Relaxed structures from a DFT study of Ta on In's site in InAs (F-43m)

They can include metastable forms and reference structures, such as a clean host or a free molecule. Learned potentials proposed many of the starting structures, and made any amorphous part.

A periodic cell (As27In26Ta, charge -3, atomic moments summing to 0.6 μB), relaxed in HSE06:
54
Lattice="9.1235 0 -9.1235 0 9.1235 -9.1235 9.1235 9.1235 0" pbc="T T T"
In 12.209 12.187 -18.222
As 17.021 16.756 -17.029
As 10.648 10.656 -16.719
As 13.698 13.723 -16.692
In 15.38 18.028 -15.379
In 9.151 12.188 -15.159
In 15.189 12.154 -15.196
In 12.232 15.267 -15.139
As 7.582 10.607 -13.759
As 10.621 7.575 -13.709
As 13.683 10.613 -13.689
As 10.689 13.719 -13.673
As 16.693 13.721 -13.7
As 13.694 16.895 -13.678
In 12.17 6.102 -12.159
In 9.112 9.142 -12.196
In 6.053 12.08 -12.199
In 12.181 12.155 -12.177
In 18.223 12.19 -12.199
In 15.147 15.259 -12.222
In 9.138 15.186 -12.118
In 11.986 18.05 -12.017
As 7.596 7.604 -10.655
As 4.488 10.61 -10.674
As 7.568 13.614 -10.686
As 13.688 13.708 -10.668
As 10.649 4.561 -10.645
As 13.715 7.588 -10.624
As 10.653 10.622 -10.648
As 16.771 10.624 -10.626
As 10.357 16.759 -10.377
In 15.194 12.167 -9.152
In 12.103 15.189 -9.155
Ta 9.153 0.194 -9.111
In 9.133 6.099 -9.117
In 6.05 9.141 -9.142
In 12.203 9.143 -9.104
In 9.123 12.162 -9.129
In 6.142 15.188 -9.11
As 7.609 4.556 -7.603
As 4.538 7.575 -7.631
As 10.661 7.61 -7.586
As 7.595 10.625 -7.603
As 13.767 10.614 -7.582
As 10.683 13.617 -7.578
In 9.108 15.188 -6.152
In 6.089 6.097 -6.087
In 3.036 9.104 -6.088
In 9.14 9.146 -6.051
In 12.205 12.091 -6.062
As 4.564 4.555 -4.563
As 7.624 7.585 -4.545
As 10.665 10.631 -4.502
In 6.1 9.124 -3.032

A periodic cell (As27In26Ta, charge -1, atomic moments summing to 1.9 μB), relaxed in HSE06:
54
Lattice="9.1235 0 -9.1235 0 9.1235 -9.1235 9.1235 9.1235 0" pbc="T T T"
In 12.159 12.152 -18.23
In 15.227 15.224 -18.23
As 16.818 16.794 -16.826
As 10.617 10.592 -16.749
As 13.682 13.686 -16.732
In 12.164 9.124 -15.204
In 9.14 12.153 -15.206
In 15.196 12.171 -15.198
In 12.176 15.201 -15.195
In 18.226 15.229 -15.229
In 15.243 18.219 -15.242
As 10.639 7.597 -13.687
As 7.598 10.639 -13.692
As 13.683 10.64 -13.686
As 10.642 13.686 -13.687
As 16.732 13.686 -13.683
As 13.684 16.753 -13.685
In 12.162 6.086 -12.159
In 9.124 9.127 -12.167
In 15.208 9.127 -12.163
In 18.229 12.148 -12.154
In 6.085 12.162 -12.161
In 12.172 12.17 -12.173
In 15.195 15.203 -12.173
In 9.142 15.223 -12.145
In 12.127 18.219 -12.128
As 10.644 4.551 -10.645
As 7.599 7.598 -10.646
As 13.689 7.599 -10.641
As 4.554 10.64 -10.648
As 10.647 10.647 -10.645
As 16.764 10.574 -10.608
As 7.6 13.69 -10.647
As 13.687 13.685 -10.634
As 10.544 16.793 -10.553
Ta 9.132 0.054 -9.115
In 9.125 6.077 -9.121
In 6.079 9.128 -9.121
In 12.171 9.126 -9.122
In 15.218 12.147 -9.14
In 9.124 12.177 -9.122
In 12.139 15.229 -9.142
As 7.602 4.551 -7.602
As 4.559 7.598 -7.606
As 10.647 7.598 -7.599
As 7.601 10.648 -7.6
As 13.692 10.641 -7.599
As 10.647 13.692 -7.598
In 6.088 6.086 -6.084
In 9.124 9.127 -6.075
In 12.164 12.164 -6.083
As 4.562 4.56 -4.561
As 7.606 7.598 -4.557
As 10.648 10.643 -4.554

A periodic cell (As27In26Ta, charge -4, atomic moments summing to 1.3 μB), relaxed in HSE06:
54
Lattice="9.1235 0 -9.1235 0 9.1235 -9.1235 9.1235 9.1235 0" pbc="T T T"
In 12.201 12.202 -18.215
As 17.067 16.781 -17.045
As 10.686 10.668 -16.692
As 13.697 13.76 -16.708
In 15.386 18.02 -15.401
In 9.153 12.191 -15.18
In 15.19 12.199 -15.21
In 12.223 15.293 -15.151
As 7.586 10.615 -13.77
As 10.645 7.584 -13.698
As 13.687 10.664 -13.706
As 10.677 13.741 -13.69
As 16.708 13.741 -13.705
As 13.69 16.908 -13.677
In 12.173 6.091 -12.15
In 9.111 9.144 -12.213
In 6.062 12.083 -12.201
In 12.175 12.184 -12.196
In 18.212 12.192 -12.189
In 15.149 15.27 -12.227
In 9.145 15.22 -12.121
In 11.977 18.057 -12.005
As 7.595 7.625 -10.66
As 4.488 10.629 -10.667
As 10.648 10.648 -10.672
As 16.76 10.603 -10.65
As 7.573 13.638 -10.693
As 13.691 13.715 -10.673
As 10.643 4.565 -10.638
As 13.714 7.608 -10.636
As 10.351 16.776 -10.35
In 15.209 12.161 -9.175
In 12.113 15.199 -9.152
Ta 9.174 0.249 -9.107
In 9.129 6.114 -9.126
In 6.044 9.15 -9.147
In 12.197 9.164 -9.129
In 9.124 12.184 -9.139
In 6.159 15.229 -9.112
As 7.616 4.555 -7.621
As 4.554 7.583 -7.627
As 10.655 7.643 -7.601
As 13.769 10.618 -7.6
As 7.588 10.656 -7.613
As 10.695 13.615 -7.577
In 9.133 15.207 -6.154
In 6.097 6.086 -6.1
In 3.056 9.11 -6.082
In 9.126 9.166 -6.063
In 12.215 12.083 -6.057
As 4.573 4.557 -4.563
As 7.618 7.6 -4.559
As 10.655 10.637 -4.504
In 6.081 9.144 -3.063

A periodic cell (As27In26Ta, charge +2), relaxed in DD-RSH-CAM:
54
Lattice="9.1235 0 -9.1235 0 9.1235 -9.1235 9.1235 9.1235 0" pbc="T T T"
As 10.521 10.54 -16.857
As 16.781 16.795 -16.78
As 13.679 13.681 -16.715
As 10.642 7.613 -13.671
As 7.614 10.635 -13.667
As 13.685 10.676 -13.685
As 10.657 13.681 -13.691
As 16.716 13.683 -13.678
As 13.686 16.722 -13.685
In 6.09 6.096 -12.155
In 9.127 9.121 -12.143
In 12.153 12.164 -12.147
As 13.691 13.682 -10.651
As 10.637 4.582 -10.638
As 7.603 7.604 -10.643
As 13.672 7.611 -10.642
As 4.582 10.636 -10.634
As 10.642 10.645 -10.642
As 7.612 13.672 -10.635
As 10.596 16.796 -10.584
As 16.84 10.556 -10.524
In 6.065 3.062 -9.068
In 3.065 6.067 -9.076
In 9.124 6.106 -9.123
In 6.103 9.122 -9.118
In 12.144 9.12 -9.126
In 9.123 12.147 -9.122
Ta 9.116 18.187 -9.129
As 7.609 4.58 -7.609
As 4.577 7.612 -7.602
As 10.643 7.604 -7.603
As 7.604 10.644 -7.602
As 13.664 10.634 -7.612
As 10.634 13.672 -7.61
In 6.062 0.057 -6.06
In 3.042 3.051 -6.078
In 9.074 3.063 -6.065
In 0.043 6.068 -6.057
In 6.075 6.081 -6.07
In 12.159 6.097 -6.089
In 3.057 9.098 -6.065
In 9.12 9.119 -6.1
In 6.098 12.166 -6.095
As 4.561 4.556 -4.561
As 7.605 7.61 -4.571
As 10.633 10.634 -4.579
In 3.065 0.058 -3.062
In 0.051 3.064 -3.057
In 9.088 6.067 -3.061
In 6.068 9.099 -3.054
In 6.083 3.052 -3.043
In 3.051 6.082 -3.05
In 3.059 3.065 -0.052
In 6.061 6.067 -0.04

A periodic cell (As27In26Ta, charge +1, atomic moments summing to 0.7 μB), relaxed in DD-RSH-CAM:
54
Lattice="9.1235 0 -9.1235 0 9.1235 -9.1235 9.1235 9.1235 0" pbc="T T T"
As 10.559 10.543 -16.828
As 16.755 16.786 -16.794
As 13.673 13.676 -16.728
As 10.644 7.612 -13.68
As 7.613 10.641 -13.678
As 13.683 10.661 -13.685
As 10.649 13.685 -13.683
As 16.722 13.684 -13.686
As 13.686 16.731 -13.685
In 6.085 6.09 -12.158
In 9.127 9.125 -12.153
In 12.161 12.166 -12.151
As 10.638 4.57 -10.639
As 7.602 7.606 -10.643
As 13.674 7.608 -10.648
As 4.574 10.648 -10.643
As 10.644 10.645 -10.64
As 16.806 10.553 -10.553
As 7.608 13.684 -10.639
As 13.696 13.677 -10.639
As 10.623 16.793 -10.571
In 6.092 3.037 -9.098
In 3.058 6.078 -9.096
In 9.124 6.096 -9.122
In 6.088 9.126 -9.122
In 12.16 9.125 -9.122
In 9.123 12.16 -9.122
Ta 9.116 18.194 -9.128
As 7.61 4.569 -7.605
As 4.573 7.609 -7.595
As 10.644 7.605 -7.603
As 7.602 10.645 -7.604
As 13.673 10.647 -7.603
As 10.638 13.682 -7.606
In 6.079 0.03 -6.079
In 9.103 3.045 -6.081
In 3.037 3.051 -6.075
In 0.022 6.089 -6.079
In 6.084 6.082 -6.076
In 12.163 6.091 -6.086
In 3.041 9.12 -6.081
In 9.12 9.124 -6.091
In 6.087 12.166 -6.092
As 4.561 4.563 -4.561
As 7.604 7.609 -4.563
As 10.634 10.64 -4.568
In 3.049 0.032 -3.044
In 0.025 3.047 -3.04
In 6.089 3.052 -3.046
In 3.042 6.083 -3.044
In 9.109 6.091 -3.038
In 6.08 9.119 -3.043
In 3.032 3.036 -0.022
In 6.066 6.076 -0.021

A periodic cell (As27In26Ta, atomic moments summing to 1.4 μB), relaxed in DD-RSH-CAM:
54
Lattice="9.1235 0 -9.1235 0 9.1235 -9.1235 9.1235 9.1235 0" pbc="T T T"
As 10.574 10.578 -16.796
As 16.773 16.772 -16.774
As 13.681 13.68 -16.732
In 9.124 6.093 -15.209
In 12.158 9.139 -15.213
In 12.166 15.207 -15.204
As 10.647 7.609 -13.686
As 7.605 10.645 -13.685
As 13.686 10.657 -13.684
As 10.639 13.68 -13.688
As 16.734 13.682 -13.681
As 13.684 16.737 -13.685
In 6.082 6.084 -12.164
In 12.165 6.088 -12.164
In 9.124 9.126 -12.164
In 15.214 9.137 -12.155
In 12.163 12.171 -12.159
In 9.124 3.032 -12.148
As 10.645 4.565 -10.644
As 7.602 7.603 -10.644
As 13.686 7.606 -10.647
As 4.562 10.645 -10.641
As 10.644 10.645 -10.643
As 16.793 10.583 -10.574
As 7.602 13.685 -10.645
As 13.688 13.682 -10.635
As 10.597 16.772 -10.595
In 6.097 3.031 -9.12
In 12.149 3.03 -9.122
In 3.037 6.094 -9.12
In 9.124 6.084 -9.122
In 15.21 6.09 -9.122
In 6.083 9.126 -9.122
In 12.166 9.125 -9.123
In 9.124 12.168 -9.123
Ta 9.12 18.208 -9.125
As 7.603 4.565 -7.601
As 4.563 7.609 -7.598
As 10.645 7.603 -7.602
As 7.603 10.646 -7.601
As 13.683 10.645 -7.604
As 10.644 13.685 -7.602
In 6.092 0.005 -6.091
In 3.042 3.045 -6.08
In 9.125 3.031 -6.097
In 6.084 6.087 -6.08
In 9.123 9.125 -6.08
In 6.087 12.172 -6.083
As 4.562 4.564 -4.561
As 7.601 7.606 -4.559
As 10.641 10.645 -4.561
In 3.031 0.005 -3.029
In 6.083 3.043 -3.041
In 9.126 6.09 -3.036

A periodic cell (As27In26Ta, charge -2, atomic moments summing to 1.3 μB), relaxed in DD-RSH-CAM:
54
Lattice="9.1235 0 -9.1235 0 9.1235 -9.1235 9.1235 9.1235 0" pbc="T T T"
In 12.182 12.173 -18.233
As 16.964 16.753 -16.978
As 10.626 10.645 -16.735
As 13.68 13.715 -16.71
In 15.346 18.083 -15.345
In 12.155 9.129 -15.215
In 9.142 12.181 -15.176
In 15.198 12.172 -15.202
In 12.22 15.259 -15.15
As 10.634 7.592 -13.701
As 7.583 10.622 -13.737
As 13.685 10.636 -13.685
As 10.666 13.72 -13.68
As 16.714 13.719 -13.692
As 13.694 16.867 -13.676
In 12.167 6.096 -12.161
In 9.113 9.139 -12.19
In 15.221 9.133 -12.15
In 6.053 12.101 -12.184
In 12.172 12.173 -12.17
In 18.229 12.18 -12.181
In 15.162 15.25 -12.21
In 9.129 15.195 -12.117
In 12.009 18.078 -12.034
As 7.595 7.608 -10.654
As 4.499 10.612 -10.667
As 7.569 13.632 -10.672
As 13.688 13.713 -10.65
As 10.644 4.569 -10.643
As 13.703 7.596 -10.633
As 10.651 10.634 -10.65
As 16.762 10.627 -10.617
As 10.387 16.75 -10.402
Ta 9.135 0.147 -9.11
In 9.13 6.103 -9.117
In 6.055 9.136 -9.139
In 12.194 9.143 -9.109
In 9.12 12.165 -9.126
In 15.2 12.171 -9.137
In 6.126 15.196 -9.111
In 12.112 15.204 -9.137
As 7.608 4.569 -7.6
As 4.543 7.591 -7.614
As 10.661 7.613 -7.587
As 7.593 10.631 -7.6
As 13.741 10.628 -7.581
As 10.666 13.639 -7.581
In 6.086 6.097 -6.083
In 9.135 9.141 -6.056
In 12.184 12.113 -6.063
In 9.113 15.209 -6.136
As 4.562 4.558 -4.563
As 7.614 7.595 -4.544
As 10.658 10.631 -4.511

A periodic cell (As27In26Ta, charge -4), relaxed in DD-RSH-CAM:
54
Lattice="9.1235 0 -9.1235 0 9.1235 -9.1235 9.1235 9.1235 0" pbc="T T T"
In 15.461 15.306 -17.67
As 17.49 17.18 -17.503
As 10.647 10.722 -16.679
As 13.608 13.605 -16.631
In 15.556 17.777 -15.609
In 17.715 15.277 -15.507
In 12.018 9.033 -15.159
In 15.108 12.092 -15.105
In 9.06 12.179 -15.125
In 12.166 15.179 -15.115
As 10.433 7.415 -13.821
As 7.487 10.536 -13.826
As 13.774 16.785 -13.775
As 13.619 10.494 -13.625
As 16.65 13.617 -13.628
As 10.606 13.689 -13.605
In 9.086 9.099 -12.292
In 12.154 6.247 -12.158
In 6.193 12.199 -12.21
In 15.126 15.177 -12.178
In 12.237 18.182 -12.229
In 12.123 12.085 -12.138
In 15.155 9.041 -12.016
In 9.112 15.231 -12.04
As 10.657 4.592 -10.661
As 7.568 7.6 -10.669
As 4.589 10.689 -10.707
As 10.598 10.536 -10.635
As 16.691 10.712 -10.638
As 13.615 13.68 -10.626
As 7.537 13.752 -10.551
As 10.656 16.87 -10.627
As 13.801 7.43 -10.44
In 9.147 12.201 -9.152
In 6.023 3.073 -9.07
In 9.133 6.116 -9.128
In 12.258 9.116 -9.114
In 6.065 9.163 -9.137
In 12.082 15.223 -9.107
As 7.591 4.606 -7.582
As 4.525 7.628 -7.603
As 10.667 7.608 -7.569
As 7.588 10.67 -7.585
As 10.588 13.729 -7.554
As 13.802 10.561 -7.53
In 3.104 3.07 -6.163
In 9.138 9.163 -6.059
In 6.059 6.129 -6.039
As 10.709 10.686 -4.581
As 4.543 4.596 -4.527
As 7.614 7.632 -4.505
In 9.13 12.176 -3.062
Ta 0.394 0.548 -0.377
In 3.061 3.054 -0.016

A periodic cell (As27In26Ta, charge -3, atomic moments summing to 0.7 μB), relaxed in DD-RSH-CAM:
54
Lattice="9.1235 0 -9.1235 0 9.1235 -9.1235 9.1235 9.1235 0" pbc="T T T"
As 17.017 16.763 -17.023
As 10.638 10.649 -16.73
As 13.691 13.717 -16.705
In 15.374 18.035 -15.373
In 9.149 12.176 -15.17
In 15.188 12.162 -15.194
In 12.23 15.257 -15.144
As 7.581 10.606 -13.751
As 10.626 7.578 -13.708
As 13.683 10.616 -13.69
As 10.677 13.717 -13.68
As 16.709 13.713 -13.694
As 13.695 16.883 -13.677
In 12.171 6.097 -12.162
In 9.116 9.139 -12.194
In 6.059 12.085 -12.19
In 12.182 12.163 -12.181
In 18.227 12.175 -12.188
In 15.154 15.248 -12.221
In 9.141 15.195 -12.117
In 11.991 18.054 -12.022
As 7.593 7.603 -10.658
As 4.495 10.606 -10.672
As 10.655 10.628 -10.651
As 7.572 13.626 -10.679
As 13.693 13.706 -10.658
As 10.647 4.563 -10.644
As 13.712 7.589 -10.629
As 16.778 10.614 -10.617
As 10.359 16.766 -10.378
In 12.103 15.198 -9.156
Ta 9.153 0.186 -9.109
In 9.131 6.1 -9.118
In 6.054 9.138 -9.138
In 12.202 9.141 -9.11
In 3.074 12.175 -9.103
In 9.123 12.163 -9.128
In 15.203 12.159 -9.149
In 6.14 15.198 -9.106
As 7.609 4.558 -7.603
As 4.539 7.579 -7.628
As 10.666 7.609 -7.587
As 7.595 10.63 -7.599
As 13.761 10.613 -7.581
As 10.676 13.629 -7.58
In 6.088 6.097 -6.086
In 3.03 9.114 -6.095
In 9.137 9.14 -6.056
In 12.196 12.096 -6.068
In 9.105 15.199 -6.149
As 4.566 4.55 -4.565
As 7.621 7.588 -4.543
As 10.664 10.626 -4.51
In 6.103 9.13 -3.028

A periodic cell (As27In26Ta, charge -1, atomic moments summing to 1.9 μB), relaxed in DD-RSH-CAM:
54
Lattice="9.1235 0 -9.1235 0 9.1235 -9.1235 9.1235 9.1235 0" pbc="T T T"
In 12.156 12.15 -18.229
In 15.228 15.226 -18.23
As 10.611 10.587 -16.754
As 16.821 16.798 -16.829
As 13.683 13.686 -16.733
In 12.161 9.127 -15.207
In 9.141 12.152 -15.21
In 15.196 12.17 -15.198
In 12.174 15.2 -15.197
In 18.227 15.231 -15.229
In 15.243 18.22 -15.242
As 10.641 7.598 -13.688
As 7.599 10.64 -13.691
As 13.683 10.638 -13.686
As 10.641 13.686 -13.687
As 16.734 13.685 -13.683
As 13.685 16.752 -13.685
In 12.162 6.086 -12.159
In 9.125 9.127 -12.167
In 15.211 9.13 -12.16
In 18.228 12.146 -12.151
In 6.085 12.162 -12.16
In 12.172 12.17 -12.174
In 15.197 15.202 -12.172
In 9.142 15.225 -12.145
In 12.126 18.219 -12.127
As 10.644 4.552 -10.644
As 7.6 7.598 -10.646
As 13.689 7.599 -10.642
As 4.554 10.64 -10.647
As 10.647 10.647 -10.645
As 16.769 10.569 -10.602
As 7.6 13.691 -10.647
As 13.687 13.685 -10.633
As 10.54 16.797 -10.549
Ta 9.133 0.054 -9.115
In 9.125 6.078 -9.121
In 6.079 9.127 -9.121
In 12.171 9.125 -9.123
In 15.22 12.146 -9.14
In 9.124 12.175 -9.123
In 12.14 15.231 -9.141
As 7.603 4.552 -7.601
As 4.558 7.598 -7.605
As 10.647 7.599 -7.599
As 7.601 10.647 -7.6
As 13.692 10.642 -7.599
As 10.646 13.692 -7.599
In 6.087 6.086 -6.084
In 9.123 9.126 -6.076
In 12.163 12.163 -6.084
As 4.562 4.56 -4.561
As 7.605 7.599 -4.557
As 10.647 10.642 -4.554

A periodic cell (As27In26Ta, charge -4, atomic moments summing to 1.3 μB), relaxed in DD-RSH-CAM:
54
Lattice="9.1235 0 -9.1235 0 9.1235 -9.1235 9.1235 9.1235 0" pbc="T T T"
In 12.197 12.197 -18.216
As 17.068 16.785 -17.045
As 10.679 10.662 -16.701
As 13.697 13.759 -16.71
In 15.386 18.019 -15.398
In 9.154 12.186 -15.186
In 15.191 12.196 -15.21
In 12.225 15.294 -15.153
As 7.587 10.614 -13.769
As 10.644 7.588 -13.699
As 13.688 10.664 -13.703
As 10.676 13.741 -13.692
As 16.71 13.74 -13.705
As 13.688 16.911 -13.676
In 12.171 6.092 -12.154
In 9.113 9.146 -12.209
In 15.209 9.148 -12.181
In 6.062 12.085 -12.2
In 12.175 12.185 -12.194
In 18.212 12.187 -12.186
In 15.151 15.271 -12.229
In 9.145 15.221 -12.124
In 11.971 18.059 -12.005
As 7.595 7.624 -10.66
As 4.488 10.627 -10.668
As 10.649 10.65 -10.669
As 7.572 13.641 -10.692
As 13.693 13.718 -10.671
As 10.643 4.563 -10.64
As 13.713 7.606 -10.639
As 16.765 10.6 -10.643
As 10.349 16.777 -10.349
In 15.211 12.16 -9.172
In 12.115 15.203 -9.151
Ta 9.174 0.245 -9.108
In 9.129 6.111 -9.127
In 6.048 9.15 -9.146
In 12.197 9.159 -9.131
In 9.125 12.185 -9.139
In 6.157 15.233 -9.112
As 7.616 4.556 -7.62
As 4.553 7.586 -7.625
As 10.656 7.64 -7.603
As 13.769 10.615 -7.6
As 7.59 10.655 -7.612
As 10.695 13.619 -7.576
In 9.132 15.211 -6.151
In 6.096 6.088 -6.1
In 3.052 9.118 -6.083
In 9.127 9.161 -6.064
In 12.216 12.083 -6.059
As 4.572 4.558 -4.563
As 7.616 7.601 -4.558
As 10.654 10.636 -4.507
